Relaxed structures: K2MnSe2

One point defect at a time was put into K2MnSe2: K vacancy; K interstitial; H interstitial. The perfect cell has 30 atoms. Its lattice was held, and the atoms relaxed.

K2MnSe2 (Ibam), spin-polarized, not the ground state, relaxed in PBEsol:
{"group": "Ibam", "cell": {"a": 7.001, "b": 13.114, "c": 6.426}, "sites": [["K", "8j", 0.1674, 0.1453, 0.5], ["Mn", "4b", 0, 0.5, 0.25], ["Se", "8j", 0.196, 0.3948, 0.5]]}

A neutral K vacancy in K2MnSe2 (Ibam), 30-atom cell, spin-polarized, not the ground state, relaxed in PBEsol:
29
Lattice="3.5004 6.5568 3.2131 3.5004 -6.5568 3.2131 7.0008 0 -12.8524" pbc="T T T"
Mn 6.947 -0.167 -11.268
Se 8.285 1.237 -9.659
K 9.485 -1.894 -9.409
Mn 6.955 -0.02 -8.02
K 8.256 -4.641 -6.46
K 9.377 1.823 -6.473
Se 8.181 -1.402 -6.39
Se 5.621 1.404 -6.436
Se 12.706 1.372 -6.388
Se 9.19 5.109 -6.351
Mn 6.938 0.042 -4.801
K 9.477 -1.865 -3.41
Se 8.393 1.368 -3.25
K 5.831 -4.591 -3.232
Se 5.569 -1.315 -3.195
K 4.61 1.956 -3.187
K 8.162 4.63 -3.202
Mn 7.018 0.019 -1.633
Se 4.814 -5.184 0.041
K 4.68 -1.884 0.004
Se 1.444 -1.352 -0.007
Se 8.405 -1.323 -0.044
Se 5.654 1.415 -0.032
K 5.795 4.685 -0.01
K 2.237 1.931 0.074
Mn 7.027 0.049 1.569
Se 5.696 -1.359 3.121
K 4.666 1.95 3.218
Mn 6.932 -0.088 4.863

A neutral K vacancy in K2MnSe2 (Ibam), 30-atom cell, spin-polarized, not the ground state, relaxed in r2SCAN:
29
Lattice="3.5386 6.6254 3.2637 3.5386 -6.6254 3.2637 7.0771 0 -13.0548" pbc="T T T"
Mn 7.016 -0.174 -11.447
Se 8.381 1.261 -9.812
K 9.598 -1.925 -9.555
Mn 7.038 -0.014 -8.143
K 8.339 -4.675 -6.562
K 9.493 1.852 -6.573
Se 8.297 -1.408 -6.492
Se 5.677 1.428 -6.535
Se 12.825 1.386 -6.489
Se 9.285 5.161 -6.441
Mn 7.018 0.043 -4.876
K 9.591 -1.89 -3.466
K 5.908 -4.635 -3.281
Se 8.498 1.387 -3.298
Se 5.623 -1.334 -3.247
K 4.65 1.983 -3.235
K 8.243 4.673 -3.249
Mn 7.096 0.018 -1.657
Se 4.879 -5.232 0.04
K 4.715 -1.911 0.002
Se 1.457 -1.381 -0.012
Se 8.509 -1.34 -0.042
Se 5.702 1.433 -0.032
K 5.868 4.728 -0.009
K 2.27 1.949 0.07
Mn 7.102 0.051 1.596
Se 5.745 -1.383 3.163
K 4.693 1.971 3.264
Mn 6.997 -0.093 4.933

A neutral K interstitial in K2MnSe2 (Ibam), 30-atom cell, spin-polarized, not the ground state, relaxed in PBEsol:
{"group": "C2", "cell": {"a": 9.503, "b": 13.114, "c": 14.635, "beta": 103.97}, "sites": [["K", "2b", 0, 0.9288, 0.5], ["K", "4c", 0.0287, 0.5589, 0.1367], ["K", "4c", 0.0488, 0.7548, 0.6667], ["K", "4c", 0.1331, 0.0585, 0.1931], ["K", "4c", 0.1414, 0.2741, 0.6983], ["K", "4c", 0.1962, 0.2694, 0.9729], ["K", "4c", 0.2448, 0.0829, 0.4827], ["Mn", "2a", 0, 0.9169, 0], ["Mn", "2b", 0, 0.4115, 0.5], ["Mn", "4c", 0.165, 0.4151, 0.3314], ["Mn", "4c", 0.1708, 0.9174, 0.8368], ["Se", "4c", 0.0447, 0.8102, 0.1466], ["Se", "4c", 0.0501, 0.5169, 0.6501], ["Se", "4c", 0.1208, 0.3078, 0.1847], ["Se", "4c", 0.1274, 0.0274, 0.6902], ["Se", "4c", 0.2161, 0.0213, 0.9848], ["Se", "4c", 0.2205, 0.3151, 0.4851]]}

A neutral K interstitial in K2MnSe2 (Ibam), 30-atom cell, spin-polarized, not the ground state, relaxed in r2SCAN:
{"group": "C2", "cell": {"a": 9.628, "b": 13.251, "c": 14.85, "beta": 104.22}, "sites": [["K", "2b", 0, 0.93, 0.5], ["K", "4c", 0.0274, 0.5594, 0.1373], ["K", "4c", 0.0454, 0.7557, 0.6642], ["K", "4c", 0.1345, 0.059, 0.1939], ["K", "4c", 0.1426, 0.2739, 0.6979], ["K", "4c", 0.1944, 0.2684, 0.9721], ["K", "4c", 0.2425, 0.0823, 0.4802], ["Mn", "2a", 0, 0.9164, 0], ["Mn", "2b", 0, 0.4113, 0.5], ["Mn", "4c", 0.1632, 0.415, 0.3326], ["Mn", "4c", 0.1717, 0.9171, 0.8363], ["Se", "4c", 0.0451, 0.8099, 0.1472], ["Se", "4c", 0.0515, 0.5181, 0.6508], ["Se", "4c", 0.1198, 0.3073, 0.1847], ["Se", "4c", 0.1265, 0.0275, 0.6897], ["Se", "4c", 0.2171, 0.0209, 0.9852], ["Se", "4c", 0.223, 0.3146, 0.4866]]}

A neutral H interstitial in K2MnSe2 (Ibam), 30-atom cell, spin-polarized, not the ground state, relaxed in PBEsol:
31
Lattice="3.5004 6.5568 3.2131 3.5004 -6.5568 3.2131 7.0008 0 -12.8524" pbc="T T T"
Mn 6.984 0.115 -11.263
K 9.439 -1.8 -9.712
Se 8.307 1.321 -9.538
Mn 6.99 -0.333 -8.018
H 6.653 -1.856 -7.734
Se 8.944 5.413 -6.566
K 11.797 -1.9 -6.483
Se 5.671 1.314 -6.494
Se 12.688 1.53 -6.477
K 8.247 -4.455 -6.422
Se 8.671 -1.101 -6.376
K 9.298 2.104 -6.428
Mn 7.069 0.078 -4.831
K 4.692 1.932 -3.252
K 5.869 -4.626 -3.237
K 9.274 -1.901 -3.192
Se 5.691 -1.342 -3.246
Se 8.358 1.498 -3.189
K 8.016 4.745 -3.114
Mn 6.996 0.081 -1.619
Se 4.921 -5.131 -0.034
K 4.701 -1.869 -0.03
Se 1.348 -1.324 -0.003
Se 8.316 -1.347 -0.013
Se 5.602 1.429 -0.003
K 2.329 1.954 -0.002
K 5.812 4.691 0.019
Mn 7.003 0.075 1.595
Se 5.674 -1.326 3.209
K 4.636 1.938 3.223
Mn 7.027 0.095 4.805

A neutral H interstitial in K2MnSe2 (Ibam), 30-atom cell, spin-polarized, not the ground state, relaxed in r2SCAN:
31
Lattice="3.5386 6.6254 3.2637 3.5386 -6.6254 3.2637 7.0771 0 -13.0548" pbc="T T T"
Mn 7.064 0.125 -11.452
K 9.557 -1.816 -9.867
Se 8.41 1.336 -9.688
Mn 7.059 -0.345 -8.144
H 6.679 -1.854 -7.789
Se 9.046 5.454 -6.685
K 11.924 -1.933 -6.589
Se 5.714 1.328 -6.588
Se 12.825 1.56 -6.586
K 8.323 -4.5 -6.518
Se 8.787 -1.121 -6.477
K 9.417 2.121 -6.53
Mn 7.151 0.079 -4.91
K 5.944 -4.669 -3.291
Se 5.745 -1.365 -3.3
K 4.734 1.957 -3.308
K 9.389 -1.933 -3.245
Se 8.458 1.517 -3.237
K 8.076 4.789 -3.146
Mn 7.07 0.08 -1.647
Se 4.987 -5.181 -0.042
K 4.742 -1.897 -0.033
Se 8.409 -1.369 -0.016
Se 1.382 -1.335 -0.009
Se 5.652 1.448 -0.004
K 2.37 1.987 -0.012
K 5.891 4.734 0.018
Mn 7.078 0.074 1.618
Se 5.727 -1.34 3.261
K 4.674 1.969 3.272
Mn 7.107 0.1 4.875
